Relaxed structures: MgTe

Biaxial strain was applied to MgTe in the (111) plane. Positive strain is tensile. The atoms and the rest of the lattice relaxed, so that the only stress is the imposed one.

MgTe (F-43m), relaxed in LDA (SIESTA):
{"group": "F-43m", "cell": {"a": 6.417}, "sites": [["Mg", "4a", 0, 0, 0], ["Te", "4d", 0.25, 0.25, 0.75]]}

MgTe (F-43m), -1% biaxial strain in the (111) plane, relaxed in r2SCAN (VASP):
{"group": "R3m", "cell": {"a": 4.524, "c": 11.275}, "sites": [["Mg", "3a", 0, 0, 0.9989], ["Te", "3a", 0, 0, 0.7511]]}

MgTe (F-43m), -1% biaxial strain in the (111) plane, relaxed in PBEsol (Quantum ESPRESSO):
{"group": "R3m", "cell": {"a": 4.507, "c": 11.25}, "sites": [["Mg", "3a", 0, 0, 0.9988], ["Te", "3a", 0, 0, 0.7512]]}

MgTe (F-43m), -1% biaxial strain in the (111) plane, relaxed in WC (GPAW):
{"group": "R3m", "cell": {"a": 4.508, "c": 11.252}, "sites": [["Mg", "3a", 0, 0, 0.9988], ["Te", "3a", 0, 0, 0.7512]]}

MgTe (F-43m), -1% biaxial strain in the (111) plane, relaxed in LDA (SIESTA):
{"group": "R3m", "cell": {"a": 4.492, "c": 11.212}, "sites": [["Mg", "3a", 0, 0, 0.9988], ["Te", "3a", 0, 0, 0.7512]]}

MgTe (F-43m), -2% biaxial strain in the (111) plane, relaxed in r2SCAN (VASP):
{"group": "R3m", "cell": {"a": 4.479, "c": 11.363}, "sites": [["Mg", "3a", 0, 0, 0.0022], ["Te", "3a", 0, 0, 0.2478]]}

MgTe (F-43m), -2% biaxial strain in the (111) plane, relaxed in PBEsol (Quantum ESPRESSO):
{"group": "R3m", "cell": {"a": 4.462, "c": 11.347}, "sites": [["Mg", "3a", 0, 0, 0.0024], ["Te", "3a", 0, 0, 0.2476]]}

MgTe (F-43m), -2% biaxial strain in the (111) plane, relaxed in WC (GPAW):
{"group": "R3m", "cell": {"a": 4.462, "c": 11.35}, "sites": [["Mg", "3a", 0, 0, 0.0025], ["Te", "3a", 0, 0, 0.2475]]}

MgTe (F-43m), -2% biaxial strain in the (111) plane, relaxed in LDA (SIESTA):
{"group": "R3m", "cell": {"a": 4.447, "c": 11.309}, "sites": [["Mg", "3a", 0, 0, 0.9976], ["Te", "3a", 0, 0, 0.7524]]}

MgTe (F-43m), -3% biaxial strain in the (111) plane, relaxed in r2SCAN (VASP):
{"group": "R3m", "cell": {"a": 4.433, "c": 11.452}, "sites": [["Mg", "3a", 0, 0, 0.9967], ["Te", "3a", 0, 0, 0.7533]]}

MgTe (F-43m), -3% biaxial strain in the (111) plane, relaxed in PBEsol (Quantum ESPRESSO):
{"group": "R3m", "cell": {"a": 4.416, "c": 11.444}, "sites": [["Mg", "3a", 0, 0, 0.9964], ["Te", "3a", 0, 0, 0.7536]]}

MgTe (F-43m), -3% biaxial strain in the (111) plane, relaxed in WC (GPAW):
{"group": "R3m", "cell": {"a": 4.417, "c": 11.448}, "sites": [["Mg", "3a", 0, 0, 0.9963], ["Te", "3a", 0, 0, 0.7537]]}

MgTe (F-43m), -3% biaxial strain in the (111) plane, relaxed in LDA (SIESTA):
{"group": "R3m", "cell": {"a": 4.401, "c": 11.406}, "sites": [["Mg", "3a", 0, 0, 0.9964], ["Te", "3a", 0, 0, 0.7536]]}

MgTe (F-43m), -3% biaxial strain in the (111) plane, other dimensions held, relaxed in r2SCAN (VASP):
{"group": "R3m", "cell": {"a": 4.433, "c": 11.194}, "sites": [["Mg", "3a", 0, 0, 0.9979], ["Te", "3a", 0, 0, 0.7521]]}

MgTe (F-43m), -3% biaxial strain in the (111) plane, other dimensions held, relaxed in PBEsol (Quantum ESPRESSO):
{"group": "R3m", "cell": {"a": 4.416, "c": 11.152}, "sites": [["Mg", "3a", 0, 0, 0.9979], ["Te", "3a", 0, 0, 0.7521]]}

MgTe (F-43m), -3% biaxial strain in the (111) plane, other dimensions held, relaxed in WC (GPAW):
{"group": "R3m", "cell": {"a": 4.417, "c": 11.154}, "sites": [["Mg", "3a", 0, 0, 0.9978], ["Te", "3a", 0, 0, 0.7522]]}

MgTe (F-43m), -3% biaxial strain in the (111) plane, other dimensions held, relaxed in LDA (SIESTA):
{"group": "R3m", "cell": {"a": 4.401, "c": 11.114}, "sites": [["Mg", "3a", 0, 0, 0.9979], ["Te", "3a", 0, 0, 0.7521]]}
